Relaxed structures: NaHg2GaO4

In NaHg2GaO4, a fraction x of the Hg atoms was replaced by Zn. Every composition used one cell of 8 atoms with 2 of these sites, and the atoms and the lattice relaxed.

NaHg2GaO4 (I-42m), relaxed in r2SCAN0 (VASP):
{"group": "I-42m", "cell": {"a": 5.196, "c": 8.928}, "sites": [["Ga", "2b", 0, 0, 0.5], ["Hg", "4d", 0, 0.5, 0.25], ["Na", "2a", 0, 0, 0], ["O", "8i", 0.2124, 0.2124, 0.6102]]}

NaZnHgGaO4 (I-4), relaxed in LDA (GPAW):
{"group": "I-4", "cell": {"a": 5.032, "c": 8.341}, "sites": [["Ga", "2b", 0, 0, 0.5], ["Hg", "2c", 0, 0.5, 0.25], ["Na", "2a", 0, 0, 0], ["O", "8g", 0.1929, 0.2441, 0.6237], ["Zn", "2d", 0, 0.5, 0.75]]}

NaZnHgGaO4 (I-4), relaxed in r2SCAN (VASP):
{"group": "I-4", "cell": {"a": 5.091, "c": 8.439}, "sites": [["Ga", "2b", 0, 0, 0.5], ["Hg", "2c", 0, 0.5, 0.25], ["Na", "2a", 0, 0, 0], ["O", "8g", 0.1886, 0.2398, 0.6209], ["Zn", "2d", 0, 0.5, 0.75]]}

NaZnHgGaO4 (I-4), relaxed in r2SCAN0 (VASP):
{"group": "I-4", "cell": {"a": 5.049, "c": 8.438}, "sites": [["Ga", "2b", 0, 0, 0.5], ["Hg", "2c", 0, 0.5, 0.25], ["Na", "2a", 0, 0, 0], ["O", "8g", 0.1892, 0.2369, 0.6216], ["Zn", "2d", 0, 0.5, 0.75]]}

NaZnHgGaO4 (I-4), relaxed in HSE06 (VASP):
{"group": "I-4", "cell": {"a": 5.051, "c": 8.65}, "sites": [["Ga", "2b", 0, 0, 0.5], ["Hg", "2c", 0, 0.5, 0.25], ["Na", "2a", 0, 0, 0], ["O", "8g", 0.1888, 0.236, 0.6216], ["Zn", "2d", 0, 0.5, 0.75]]}

NaZn2GaO4 (I-42m), relaxed in PBEsol (VASP):
{"group": "I-42m", "cell": {"a": 4.83, "c": 8.443}, "sites": [["Ga", "2b", 0, 0, 0.5], ["Na", "2a", 0, 0, 0], ["O", "8i", 0.2169, 0.2169, 0.6325], ["Zn", "4d", 0, 0.5, 0.25]]}

NaZn2GaO4 (I-42m), relaxed in LDA (GPAW):
{"group": "I-42m", "cell": {"a": 4.752, "c": 8.437}, "sites": [["Ga", "2b", 0, 0, 0.5], ["Na", "2a", 0, 0, 0], ["O", "8i", 0.2213, 0.2213, 0.635], ["Zn", "4d", 0, 0.5, 0.25]]}

NaZn2GaO4 (I-42m), relaxed in HSE06 (VASP):
{"group": "I-42m", "cell": {"a": 4.825, "c": 8.545}, "sites": [["Ga", "2b", 0, 0, 0.5], ["Na", "2a", 0, 0, 0], ["O", "8i", 0.2158, 0.2158, 0.6313], ["Zn", "4d", 0, 0.5, 0.25]]}
